Relaxed structures: Cs4CdAsP

Films of Cs4CdAsP with (11-20) faces were cut to different thicknesses. Each has the bulk's composition, and bare surfaces. The in-plane lattice was held at the bulk's, and all atoms relaxed.

The (11-20) surface of Cs4CdAsP (R3m), 6.2 Å film, relaxed in r2SCAN:
14
Lattice="10.2585 -0.0134 0 -3.856 10.2085 0 0 0 16.0908" pbc="T T F"
Cs 5.543 3.028 5.946
Cs 0.835 7.253 5.951
Cs 0.392 1.953 6.426
Cs 6.14 8.177 6.508
As 7.505 0.301 7.416
P -1.145 9.848 7.631
Cd 5.067 0.017 7.831
Cd 3.139 5.121 8.259
P 0.783 4.744 8.459
As 5.577 5.405 8.675
Cs 8.068 3.073 9.582
Cs -1.536 7.058 9.665
Cs 2.763 2.149 10.14
Cs 3.615 8.133 10.145

The (11-20) surface of Cs4CdAsP (R3m), 6.2 Å film, relaxed in PBEsol:
14
Lattice="10.0998 0.0001 0 -3.7832 10.0157 0 0 0 16.0908" pbc="T T F"
Cs 5.538 3.026 5.976
Cs 0.751 7.057 5.995
Cs 0.402 1.92 6.431
Cs 6.039 8.049 6.49
As 7.419 0.349 7.442
P -1.137 9.626 7.618
Cd 4.988 0.02 7.811
Cd 3.096 5.028 8.28
P 0.754 4.618 8.473
As 5.527 5.357 8.649
Cs 7.93 3.041 9.601
Cs -1.489 6.928 9.659
Cs 2.642 2.049 10.096
Cs 3.647 8.033 10.115

The (11-20) surface of Cs4CdAsP (R3m), 9.3 Å film, relaxed in r2SCAN:
21
Lattice="10.2585 -0.0134 0 -3.856 10.2085 0 0 0 19.1816" pbc="T T F"
Cs 5.479 3.754 6.34
Cs 0.859 6.453 6.399
Cd 1.233 10.194 6.407
Cs 5.938 8.249 6.492
As 7.433 0.832 6.629
Cs 0.563 1.939 6.598
P -1.006 9.364 6.738
Cs 3.463 1.31 9.591
Cs 7.944 2.944 9.591
P 0.864 4.358 9.591
Cd 3.14 5.08 9.591
As 5.503 5.837 9.591
Cs -1.519 7.278 9.591
Cs 2.976 8.882 9.591
P -1.006 9.364 12.444
As 7.433 0.832 12.552
Cs 0.563 1.939 12.584
Cs 5.938 8.249 12.69
Cs 5.479 3.754 12.842
Cs 0.859 6.453 12.782
Cd 1.233 10.194 12.774

The (11-20) surface of Cs4CdAsP (R3m), 9.3 Å film, relaxed in PBEsol:
21
Lattice="10.0998 0.0001 0 -3.7832 10.0157 0 0 0 19.1816" pbc="T T F"
Cs 5.415 3.705 6.398
Cs 0.833 6.322 6.457
Cs 5.855 8.101 6.539
Cd 1.227 10.008 6.463
As 7.344 0.84 6.67
Cs 0.563 1.907 6.65
P -1.002 9.177 6.789
Cs 3.375 1.272 9.591
Cs 7.817 2.903 9.591
P 0.829 4.265 9.591
Cd 3.095 4.991 9.591
As 5.448 5.751 9.591
Cs -1.478 7.137 9.591
Cs 2.984 8.742 9.591
P -1.002 9.177 12.393
As 7.344 0.84 12.511
Cs 0.563 1.907 12.532
Cs 5.855 8.101 12.643
Cs 0.833 6.322 12.724
Cd 1.227 10.008 12.719
Cs 5.415 3.705 12.783

The (11-20) surface of Cs4CdAsP (R3m), 12.4 Å film, relaxed in r2SCAN:
28
Lattice="10.2585 -0.0134 0 -3.856 10.2085 0 0 0 22.2724" pbc="T T F"
Cs 5.544 3.724 6.177
Cs 0.759 6.473 6.268
Cs 5.943 8.256 6.428
Cs 0.576 1.936 6.53
Cd 1.233 10.198 6.635
As 7.442 0.826 6.77
P -1.01 9.371 6.929
Cd 3.152 5.076 9.187
P 0.882 4.328 9.306
As 5.505 5.868 9.281
Cs 7.91 2.977 9.699
Cs 3.127 8.929 9.715
Cs 3.297 1.265 9.765
Cs -1.471 7.244 9.754
Cs 0.457 2.139 12.519
Cs 1.369 6.369 12.507
Cs 5.055 3.824 12.557
Cs 5.982 8.081 12.573
As 7.433 0.763 12.991
P -1.046 9.433 12.967
Cd 1.224 10.18 13.086
P 0.918 4.267 15.343
As 5.514 5.93 15.503
Cd 3.161 5.094 15.637
Cs -1.352 7.04 15.742
Cs 7.871 3.152 15.844
Cs 2.687 1.369 16.004
Cs 3.616 8.828 16.095

The (11-20) surface of Cs4CdAsP (R3m), 12.4 Å film, relaxed in PBEsol:
28
Lattice="10.0998 0.0001 0 -3.7832 10.0157 0 0 0 22.2724" pbc="T T F"
Cs 5.483 3.674 6.266
Cs 0.731 6.344 6.359
Cs 5.86 8.11 6.499
Cs 0.575 1.904 6.61
Cd 1.225 10.012 6.715
As 7.352 0.83 6.837
P -1.009 9.187 7.003
Cd 3.11 4.986 9.224
P 0.849 4.241 9.342
As 5.455 5.775 9.316
Cs 7.792 2.927 9.724
Cs 3.123 8.78 9.741
Cs 3.215 1.234 9.791
Cs -1.436 7.114 9.78
Cs 0.456 2.106 12.493
Cs 5.014 3.772 12.532
Cs 1.323 6.242 12.482
Cs 5.9 7.935 12.549
P -1.043 9.249 12.931
As 7.347 0.767 12.957
Cd 1.218 9.994 13.048
P 0.883 4.179 15.27
As 5.461 5.837 15.435
Cd 3.117 5.004 15.558
Cs -1.317 6.912 15.662
Cs 7.751 3.102 15.773
Cs 2.623 1.336 15.913
Cs 3.591 8.682 16.007

The (11-20) surface of Cs4CdAsP (R3m), 15.5 Å film, relaxed in r2SCAN:
35
Lattice="10.2585 -0.0134 0 -3.856 10.2085 0 0 0 25.3632" pbc="T T F"
Cs 5.516 3.75 6.208
Cs 0.805 6.455 6.308
Cs 5.957 8.25 6.389
Cd 5.091 -0.006 6.475
Cs 0.563 1.943 6.504
As 7.443 0.836 6.619
P -1.005 9.364 6.783
Cd 3.154 5.081 9.33
P 0.89 4.312 9.426
As 5.505 5.882 9.368
Cs 3.282 1.285 9.619
Cs 7.917 2.955 9.609
Cs 3.117 8.91 9.559
Cs -1.468 7.266 9.667
As 7.411 0.83 12.682
Cs 0.515 2.115 12.682
Cs 5.178 3.931 12.682
Cs 1.199 6.251 12.682
Cs 5.929 8.09 12.682
P -1.025 9.36 12.682
Cd 1.229 10.167 12.682
Cs 3.282 1.285 15.744
Cs -1.468 7.266 15.696
Cs 7.917 2.955 15.754
Cs 3.117 8.91 15.804
P 0.89 4.312 15.937
Cd 3.154 5.081 16.033
As 5.505 5.882 15.995
P -1.005 9.364 18.58
As 7.443 0.836 18.744
Cd 5.091 -0.006 18.888
Cs 0.563 1.943 18.859
Cs 5.957 8.25 18.974
Cs 0.805 6.455 19.056
Cs 5.516 3.75 19.155

The (11-20) surface of Cs4CdAsP (R3m), 15.5 Å film, relaxed in PBEsol:
35
Lattice="10.0998 0.0001 0 -3.7832 10.0157 0 0 0 25.3632" pbc="T T F"
Cs 5.451 3.701 6.325
Cs 0.774 6.323 6.425
Cs 5.872 8.103 6.493
Cd 5.01 0.001 6.588
Cs 0.563 1.911 6.615
As 7.353 0.844 6.717
P -1.002 9.178 6.892
Cd 3.11 4.992 9.393
As 5.452 5.794 9.43
P 0.857 4.221 9.488
Cs 3.12 8.768 9.616
Cs 3.196 1.249 9.679
Cs 7.794 2.913 9.665
Cs -1.428 7.129 9.727
As 7.325 0.835 12.682
Cs 0.513 2.083 12.682
Cs 5.121 3.87 12.682
Cs 1.172 6.13 12.682
Cs 5.849 7.943 12.682
P -1.021 9.176 12.682
Cd 1.224 9.98 12.682
Cs -1.428 7.129 15.636
Cs 3.196 1.249 15.684
Cs 7.794 2.913 15.698
Cs 3.12 8.768 15.747
P 0.857 4.221 15.875
As 5.452 5.794 15.933
Cd 3.11 4.992 15.971
P -1.002 9.178 18.471
As 7.353 0.844 18.646
Cs 0.563 1.911 18.748
Cd 5.01 0.001 18.775
Cs 0.774 6.323 18.938
Cs 5.872 8.103 18.87
Cs 5.451 3.701 19.038
